Relaxed structures: Hf4ZrN4

In Hf4ZrN4, every Zr atom was replaced by Nb, Mo or Ta. Each began in the structure of Hf4ZrN4, and the atoms and the lattice relaxed within its symmetry.

Hf4ZrN4 (I4/m), relaxed in TM (VASP):
{"group": "I4/m", "cell": {"a": 7.171, "c": 4.492}, "sites": [["Hf", "8h", 0.1066, 0.6921, 0.5], ["N", "8h", 0.1011, 0.6937, 0], ["Zr", "2a", 0, 0, 0]]}

Hf4ZrN4 (I4/m), relaxed in r2SCAN+SOC (our DFT code):
{"group": "I4/m", "cell": {"a": 7.199, "c": 4.501}, "sites": [["Hf", "8h", 0.1066, 0.6926, 0.5], ["N", "8h", 0.1008, 0.6932, 0], ["Zr", "2a", 0, 0, 0]]}

Hf4ZrN4 (I4/m), relaxed in HISS (our DFT code):
{"group": "I4/m", "cell": {"a": 7.191, "c": 4.471}, "sites": [["Hf", "8h", 0.1059, 0.6924, 0.5], ["N", "8h", 0.1011, 0.6938, 0], ["Zr", "2a", 0, 0, 0]]}

Hf4ZrN4 (I4/m), relaxed in optB88-vdW (CP2K):
{"group": "I4/m", "cell": {"a": 7.214, "c": 4.507}, "sites": [["Hf", "8h", 0.1069, 0.6923, 0.5], ["N", "8h", 0.1013, 0.6922, 0], ["Zr", "2a", 0, 0, 0]]}

Hf4MoN4 (I4/m), relaxed in PBEsol (our DFT code):
{"group": "I4/m", "cell": {"a": 6.958, "c": 4.498}, "sites": [["Hf", "8h", 0.1024, 0.7002, 0.5], ["Mo", "2a", 0, 0, 0], ["N", "8h", 0.0991, 0.6976, 0]]}

Hf4MoN4 (I4/m), relaxed in r2SCAN+SOC (our DFT code):
{"group": "I4/m", "cell": {"a": 7.001, "c": 4.519}, "sites": [["Hf", "8h", 0.1024, 0.7017, 0.5], ["Mo", "2a", 0, 0, 0], ["N", "8h", 0.1001, 0.694, 0]]}

Hf4MoN4 (I4/m), relaxed in HSE06 (our DFT code):
{"group": "I4/m", "cell": {"a": 6.989, "c": 4.519}, "sites": [["Hf", "8h", 0.1026, 0.7013, 0.5], ["Mo", "2a", 0, 0, 0], ["N", "8h", 0.1004, 0.6942, 0]]}

Hf4TaN4 (I4/m), relaxed in PBEsol (our DFT code):
{"group": "I4/m", "cell": {"a": 6.985, "c": 4.54}, "sites": [["Hf", "8h", 0.1006, 0.699, 0.5], ["N", "8h", 0.0981, 0.7006, 0], ["Ta", "2a", 0, 0, 0]]}

Hf4TaN4 (I4/m), relaxed in TM (VASP):
{"group": "I4/m", "cell": {"a": 7.001, "c": 4.544}, "sites": [["Hf", "8h", 0.1001, 0.7001, 0.5], ["N", "8h", 0.0984, 0.6992, 0], ["Ta", "2a", 0, 0, 0]]}

Hf4TaN4 (I4/m), relaxed in r2SCAN+SOC (our DFT code):
{"group": "I4/m", "cell": {"a": 7.019, "c": 4.559}, "sites": [["Hf", "8h", 0.0991, 0.7012, 0.5], ["N", "8h", 0.0982, 0.6989, 0], ["Ta", "2a", 0, 0, 0]]}

Hf4TaN4 (I4/m), relaxed in HISS (our DFT code):
{"group": "I4/m", "cell": {"a": 7.0, "c": 4.544}, "sites": [["Hf", "8h", 0.0981, 0.7017, 0.5], ["N", "8h", 0.0984, 0.6992, 0], ["Ta", "2a", 0, 0, 0]]}

Hf4TaN4 (I4/m), relaxed in HSE06 (our DFT code):
{"group": "I4/m", "cell": {"a": 7.013, "c": 4.561}, "sites": [["Hf", "8h", 0.099, 0.7005, 0.5], ["N", "8h", 0.0984, 0.6998, 0], ["Ta", "2a", 0, 0, 0]]}

Hf4TaN4 (I4/m), relaxed in optB88-vdW (CP2K):
{"group": "I4/m", "cell": {"a": 7.03, "c": 4.566}, "sites": [["Hf", "8h", 0.0998, 0.7002, 0.5], ["N", "8h", 0.0983, 0.6993, 0], ["Ta", "2a", 0, 0, 0]]}

Hf4MoN4 (I4/m), held on the lattice of Hf4ZrN4, relaxed in r2SCAN (our DFT code):
{"group": "I4/m", "cell": {"a": 7.202, "c": 4.504}, "sites": [["Hf", "8h", 0.1055, 0.6991, 0.5], ["Mo", "2a", 0, 0, 0], ["N", "8h", 0.1015, 0.6921, 0]]}

Hf4MoN4 (I4/m), held on the lattice of Hf4ZrN4, relaxed in PBEsol (our DFT code):
{"group": "I4/m", "cell": {"a": 7.146, "c": 4.494}, "sites": [["Hf", "8h", 0.1057, 0.6974, 0.5], ["Mo", "2a", 0, 0, 0], ["N", "8h", 0.1002, 0.6965, 0]]}

Hf4MoN4 (I4/m), held on the lattice of Hf4ZrN4, relaxed in r2SCAN+SOC (our DFT code):
{"group": "I4/m", "cell": {"a": 7.199, "c": 4.501}, "sites": [["Hf", "8h", 0.1054, 0.6992, 0.5], ["Mo", "2a", 0, 0, 0], ["N", "8h", 0.1015, 0.692, 0]]}

Hf4MoN4 (I4/m), held on the lattice of Hf4ZrN4, relaxed in HSE06 (our DFT code):
{"group": "I4/m", "cell": {"a": 7.198, "c": 4.492}, "sites": [["Hf", "8h", 0.1051, 0.6992, 0.5], ["Mo", "2a", 0, 0, 0], ["N", "8h", 0.1019, 0.6921, 0]]}
